Tetragonal Zr3ScAu4 from first principles

This crystal was derived from ZrAu (P4/nmm) by replacing 25% of the Zr by Sc in an ordered pattern.

We optimised the atoms and lattice with plane-wave r2SCAN in our DFT code, keeping the symmetry. For comparison we relaxed it with the hybrid HSE06 (our DFT code), PBEsol (our DFT code) and the machine-learned potential MACE-MPA-0.

Computing times, on virtual CPUs of a shared AMD EPYC server
Method | k-points | One run
r2SCAN (our DFT code) | 8×8×8 | 97 s on 1 CPU
PBEsol (our DFT code) | 8×8×8 | 66 s on 1 CPU
revTPSS (VASP) | 8×8×8 | not given
HSE06 (our DFT code) | 7×7×7 | 69 s on 8 CPUs
MACE-MPA-0 | n/a | under 1 s on 1 CPU
One run is the wall time to compute the 8-atom cell from scratch, at fixed geometry with those k-points, plus any analysis of its bands, orbitals and charges, which differs between methods.

HSE06 tends to make a metal's bands too wide and its moments too large, so a GGA is often nearer to measurement. The density of states is a broadened average over interpolated bands, and can be 20% or more from the value at the Fermi level itself.

The crystal is tetragonal (I4mm). Its primitive cell in extended XYZ format, in Å:
8
Lattice="-3.5475 3.5475 0 -3.5475 -3.5475 0 3.5475 0 6.32" pbc="T T T"
Sc -5.321 0 0.982
Zr -1.774 0 0.961
Zr 0 1.774 5.366
Zr 0 -1.774 5.366
Au 1.774 0 3.974
Au -1.774 0 3.981
Au -3.547 -1.774 2.325
Au -3.547 1.774 2.325

Formation energy (eV/atom): r2SCAN gives −0.621, HSE06 gives −0.587, PBEsol gives −0.594, MACE-MPA-0 gives −0.534
Volume per atom (Å³): r2SCAN gives 19.88, HSE06 gives 19.84, PBEsol gives 19.27, MACE-MPA-0 gives 19.95
Bulk modulus (GPa): HSE06 gives 126, PBEsol gives 132, MACE-MPA-0 gives 117
Density of states within 0.4 eV of E_F (states/eV per atom): r2SCAN gives 0.63, HSE06 gives 0.51, PBEsol gives 0.68
Shear modulus (GPa): HSE06 gives 58, PBEsol gives 58, MACE-MPA-0 gives 39
Debye temperature from elasticity (K): HSE06 gives 275, PBEsol gives 273, MACE-MPA-0 gives 228

It has no band gap in r2SCAN. It has none in HSE06 either.

At 0 K, r2SCAN finds no imaginary vibration at the zone centre.